Relaxed structures: GeBi2Te4

A uniaxial stress strained GeBi2Te4 along [11-20]. Positive strain is tensile. The atoms and the rest of the lattice relaxed, so that the only stress is the imposed one.

GeBi2Te4 (R-3m), relaxed in LDA (CP2K):
{"group": "R-3m", "cell": {"a": 4.301, "c": 40.645}, "sites": [["Bi", "6c", 0, 0, 0.424], ["Ge", "3a", 0, 0, 0], ["Te", "6c", 0, 0, 0.1337], ["Te", "6c", 0, 0, 0.2934]]}

GeBi2Te4 (R-3m), -1.2% uniaxial strain along [11-20], relaxed in r2SCAN+rVV10 (our DFT code):
{"group": "C2/m", "cell": {"a": 7.521, "b": 4.279, "c": 14.294, "beta": 99.68}, "sites": [["Bi", "4i", 0.0777, 0.5, 0.7333], ["Ge", "2a", 0, 0, 0], ["Te", "4i", 0.1301, 0, 0.391], ["Te", "4i", 0.2055, 0.5, 0.1176]]}

GeBi2Te4 (R-3m), -1.2% uniaxial strain along [11-20], relaxed in rVV10 (our DFT code):
{"group": "C2/m", "cell": {"a": 7.696, "b": 4.378, "c": 14.251, "beta": 99.96}, "sites": [["Bi", "4i", 0.076, 0.5, 0.7274], ["Ge", "2a", 0, 0, 0], ["Te", "4i", 0.1327, 0, 0.399], ["Te", "4i", 0.2067, 0.5, 0.1211]]}

GeBi2Te4 (R-3m), -1.2% uniaxial strain along [11-20], relaxed in LDA (CP2K):
{"group": "C2/m", "cell": {"a": 7.468, "b": 4.249, "c": 13.828, "beta": 99.97}, "sites": [["Bi", "4i", 0.0762, 0.5, 0.7283], ["Ge", "2a", 0, 0, 0], ["Te", "4i", 0.1333, 0, 0.4007], ["Te", "4i", 0.2062, 0.5, 0.1196]]}

GeBi2Te4 (R-3m), -2.4% uniaxial strain along [11-20], relaxed in r2SCAN+rVV10 (our DFT code):
{"group": "C2/m", "cell": {"a": 7.54, "b": 4.227, "c": 14.346, "beta": 99.26}, "sites": [["Bi", "4i", 0.0777, 0.5, 0.7335], ["Ge", "2a", 0, 0, 0], ["Te", "4i", 0.1299, 0, 0.3908], ["Te", "4i", 0.2052, 0.5, 0.1175]]}

GeBi2Te4 (R-3m), -2.4% uniaxial strain along [11-20], relaxed in rVV10 (our DFT code):
{"group": "C2/m", "cell": {"a": 7.715, "b": 4.325, "c": 14.305, "beta": 99.55}, "sites": [["Bi", "4i", 0.0762, 0.5, 0.7277], ["Ge", "2a", 0, 0, 0], ["Te", "4i", 0.1324, 0, 0.3988], ["Te", "4i", 0.2064, 0.5, 0.121]]}

GeBi2Te4 (R-3m), -2.4% uniaxial strain along [11-20], relaxed in LDA (CP2K):
{"group": "C2/m", "cell": {"a": 7.485, "b": 4.197, "c": 13.883, "beta": 99.55}, "sites": [["Bi", "4i", 0.0764, 0.5, 0.7286], ["Ge", "2a", 0, 0, 0], ["Te", "4i", 0.133, 0, 0.4005], ["Te", "4i", 0.2059, 0.5, 0.1194]]}

GeBi2Te4 (R-3m), -3.6% uniaxial strain along [11-20], relaxed in r2SCAN+rVV10 (our DFT code):
{"group": "C2/m", "cell": {"a": 7.559, "b": 4.175, "c": 14.397, "beta": 98.85}, "sites": [["Bi", "4i", 0.0775, 0.5, 0.7337], ["Ge", "2a", 0, 0, 0], ["Te", "4i", 0.1299, 0, 0.3908], ["Te", "4i", 0.205, 0.5, 0.1174]]}

GeBi2Te4 (R-3m), -3.6% uniaxial strain along [11-20], relaxed in rVV10 (our DFT code):
{"group": "C2/m", "cell": {"a": 7.735, "b": 4.272, "c": 14.358, "beta": 99.13}, "sites": [["Bi", "4i", 0.0763, 0.5, 0.7279], ["Ge", "2a", 0, 0, 0], ["Te", "4i", 0.1322, 0, 0.3986], ["Te", "4i", 0.2061, 0.5, 0.1209]]}

GeBi2Te4 (R-3m), -3.6% uniaxial strain along [11-20], relaxed in LDA (CP2K):
{"group": "C2/m", "cell": {"a": 7.503, "b": 4.145, "c": 13.938, "beta": 99.14}, "sites": [["Bi", "4i", 0.0764, 0.5, 0.7288], ["Ge", "2a", 0, 0, 0], ["Te", "4i", 0.1328, 0, 0.4002], ["Te", "4i", 0.2056, 0.5, 0.1193]]}

GeBi2Te4 (R-3m), -3.6% uniaxial strain along [11-20], other dimensions held, relaxed in r2SCAN+rVV10 (our DFT code):
{"group": "C2/m", "cell": {"a": 7.502, "b": 4.175, "c": 14.242, "beta": 100.11}, "sites": [["Bi", "4i", 0.0709, 0.5, 0.7316], ["Ge", "2a", 0, 0, 0], ["Te", "4i", 0.1406, 0, 0.3947], ["Te", "4i", 0.2081, 0.5, 0.1181]]}

GeBi2Te4 (R-3m), -3.6% uniaxial strain along [11-20], other dimensions held, relaxed in rVV10 (our DFT code):
{"group": "C2/m", "cell": {"a": 7.676, "b": 4.272, "c": 14.198, "beta": 100.38}, "sites": [["Bi", "4i", 0.072, 0.5, 0.7264], ["Ge", "2a", 0, 0, 0], ["Te", "4i", 0.1402, 0, 0.4019], ["Te", "4i", 0.2082, 0.5, 0.1214]]}

GeBi2Te4 (R-3m), -3.6% uniaxial strain along [11-20], other dimensions held, relaxed in LDA (CP2K):
{"group": "C2/m", "cell": {"a": 7.448, "b": 4.145, "c": 13.772, "beta": 100.39}, "sites": [["Bi", "4i", 0.0718, 0.5, 0.7272], ["Ge", "2a", 0, 0, 0], ["Te", "4i", 0.141, 0, 0.4038], ["Te", "4i", 0.2078, 0.5, 0.1199]]}
